Crystal record: K4PbCS (R3m)

This crystal was built from K4PbCSe (R3m; itself made from K4CdP2 by substitution) by replacing Se by S.

How was it computed?
We optimised the atoms and lattice with plane-wave PBE+D3(BJ) in VASP, keeping the symmetry. We then ran the hybrid HSE06@PBE (GPAW) on the result. For comparison we relaxed it with the machine-learned potential PET-OMat-S+D3(BJ).

Computing times, on virtual CPUs of a shared server
Method | k-points | One run
PBE+D3(BJ) (VASP) | 6×6×6 | not given
r2SCAN (VASP) | 6×6×6 | not given
HSE06@PBE (GPAW) | 3×3×3 | 7.1 min on 2 CPUs
PET-OMat-S+D3(BJ) | n/a | 1 s on 1 CPU
One run is the wall time to compute the 7-atom cell from scratch, at fixed geometry with those k-points, plus any analysis of its bands, orbitals and charges, which differs between methods.

A machine-learned potential finds that this structure, once disturbed, distorts and gains at least 69 meV per atom. The HSE06@PBE k-mesh misses a band edge, which was reached by a step of 0.23 eV along the PBE+D3(BJ) bands. Spin-orbit coupling is left out of the properties listed below, though the crystal holds Pb. The formation energy's elemental references include diamond-cubic C and the S8 molecule.

Where are the atoms?
data_K4PbCS
_symmetry_space_group_name_H-M 'R3m'
_symmetry_Int_Tables_number 160
_cell_length_a 5.18
_cell_length_b 5.18
_cell_length_c 31.561
_cell_angle_alpha 90
_cell_angle_beta 90
_cell_angle_gamma 120
loop_
_atom_site_label
_atom_site_fract_x
_atom_site_fract_y
_atom_site_fract_z
C1 0 0 0.4095
K1 0 0 0.0849
K2 0 0 0.3062
K3 0 0 0.7092
K4 0 0 0.9008
S1 0 0 0.6135
Pb1 0 0 0.4758

What does the calculation predict?
Property | PBE+D3(BJ) | HSE06@PBE | PET-OMat-S+D3(BJ)
Band gap (eV) | 0.99 | 1.76 | n/a
Formation energy (eV/atom) | 0.008 | n/a | 0.009
Volume per atom (Å³) | 34.93 | n/a | 34.92
Harmonic-mean electron mass (m_e) | 1.811 | n/a | n/a

In PBE+D3(BJ) the gap is nearly direct; the valence edge is mainly C p, S p and Pb p; the conduction edge is mainly C p and Pb p.

What is known of its stability?
At 0 K, PET-OMat-S+D3(BJ) finds it unstable against strain.